Hexagonal Lu2CoAl3 from first principles

The starting structure is Materials Project mp-16490.

Method
VASP relaxed the atoms and the lattice in PBE, with PBE PAW potentials (Al, Co, Lu_3), a 520 eV cutoff, Gaussian smearing of 0.1 eV and 6×6×3 k-points along the computed cell's own vectors. The spins are collinear and spin–orbit coupling is left out, so no moment has an orbital part. An atom's moment is the part within a sphere round it, so the atoms' moments needn't add up to the cell's.

Computing times, on virtual CPUs of a shared Intel Xeon server
Method | k-points | Work | Runs | Total CPU time
PBE (VASP) | 6×6×3 | 1 cell of 12 atoms, relaxed | 7 | 3.4 h
A total includes any relaxation, mostly from another method's geometry, and further runs for band edges, spin states, other properties or references, whose cells and meshes can differ.

The PBE formation energy is against the pure elements, each relaxed by the same method, and has no fitted corrections. In a test on known compounds, such values lay typically 0.05 eV per atom from measured enthalpies, and over 0.18 in one case of ten. It doesn't show whether the crystal is stable against other compounds.

Results
Net spin moment of the 12-atom cell: PBE gives 0.01 μB
Formation energy: PBE gives −0.499 eV/atom
Volume: PBE gives 17.97 Å³ per atom

In PBE the state given has no atom with a moment of 0.1 μB or more, and no gap or one of under 0.1 eV. Its spins started with sizes of 2.5 μB on Co. The crystal was first relaxed from a start with parallel spins, and two other patterns of signs were then tried at that geometry. Both ended with much the same moments as the first. An order that wasn't tried may lie lower. The relaxation kept the symmetry of the atoms and their starting spins. Any distortions of under 0.02 Å were then averaged out.

Structure
The crystal is hexagonal, P63/mmc (No. 194), with a = 5.418 Å, c = 8.480 Å. These and the sites are of the conventional cell, and the computed one has 12 atoms.

Element | Site | Position | Spin moment in PBE (μB)
Al | 6h | 0.3260, 0.1630, 1/4 | 0.00
Co | 2a | 0, 0, 0 | 0.00
Lu | 4f | 1/3, 2/3, 0.0555 | 0.00